Relaxed structures: KLi3Ta4O12

In KLi3Ta4O12, one Ta atom in 8 was replaced by Ge or W. All runs used one cell of 40 atoms, in which the atoms and the lattice relaxed.

KLi3Ta4O12 (Im-3), relaxed in r2SCAN (VASP):
{"group": "Im-3", "cell": {"a": 7.617}, "sites": [["K", "2a", 0, 0, 0], ["Li", "6b", 0, 0, 0.5], ["O", "24g", 0, 0.193, 0.3], ["Ta", "8c", 0.25, 0.25, 0.25]]}

Ge substituting for Ta in KLi3Ta4O12 (Im-3), 1 in 8, spin-polarized, relaxed in r2SCAN (VASP):
{"group": "R-3", "cell": {"a": 10.729, "c": 13.118}, "sites": [["Ge", "3a", 0, 0, 0], ["K", "6c", 0, 0, 0.2471], ["Li", "18f", 0.0077, 0.5016, 0.744], ["O", "18f", 0.0263, 0.1637, 0.4133], ["O", "18f", 0.0329, 0.162, 0.9179], ["O", "18f", 0.0349, 0.2614, 0.7151], ["O", "18f", 0.0357, 0.2672, 0.2138], ["Ta", "3b", 0, 0, 0.5], ["Ta", "9d", 0, 0.5, 0.5], ["Ta", "9e", 0, 0.5, 0]]}

Ge substituting for Ta in KLi3Ta4O12 (Im-3), 1 in 8, spin-polarized, relaxed in PBEsol (VASP):
{"group": "R-3", "cell": {"a": 10.724, "c": 13.108}, "sites": [["Ge", "3a", 0, 0, 0], ["K", "6c", 0, 0, 0.2472], ["Li", "18f", 0.0083, 0.5016, 0.7452], ["O", "18f", 0.0264, 0.1636, 0.4134], ["O", "18f", 0.0334, 0.1625, 0.9176], ["O", "18f", 0.0346, 0.2609, 0.7152], ["O", "18f", 0.0357, 0.2673, 0.2139], ["Ta", "3b", 0, 0, 0.5], ["Ta", "9d", 0, 0.5, 0.5], ["Ta", "9e", 0, 0.5, 0]]}

W substituting for Ta in KLi3Ta4O12 (Im-3), 1 in 8, relaxed in r2SCAN (VASP):
{"group": "R-3", "cell": {"a": 10.767, "c": 13.174}, "sites": [["K", "6c", 0, 0, 0.2497], ["Li", "18f", 0.0027, 0.5017, 0.249], ["O", "18f", 0.0281, 0.1643, 0.4143], ["O", "18f", 0.0309, 0.162, 0.916], ["O", "18f", 0.0355, 0.2634, 0.7147], ["O", "18f", 0.0355, 0.2655, 0.2141], ["Ta", "3b", 0, 0, 0.5], ["Ta", "9d", 0, 0.5, 0.5], ["Ta", "9e", 0, 0.5, 0], ["W", "3a", 0, 0, 0]]}

W substituting for Ta in KLi3Ta4O12 (Im-3), 1 in 8, relaxed in PBEsol (VASP):
{"group": "R-3", "cell": {"a": 10.758, "c": 13.166}, "sites": [["K", "6c", 0, 0, 0.25], ["Li", "18f", 0.0042, 0.5027, 0.2488], ["O", "18f", 0.0285, 0.1644, 0.4143], ["O", "18f", 0.0314, 0.1616, 0.916], ["O", "18f", 0.0352, 0.2654, 0.2143], ["O", "18f", 0.0354, 0.2632, 0.7149], ["Ta", "3b", 0, 0, 0.5], ["Ta", "9d", 0, 0.5, 0.5], ["Ta", "9e", 0, 0.5, 0], ["W", "3a", 0, 0, 0]]}
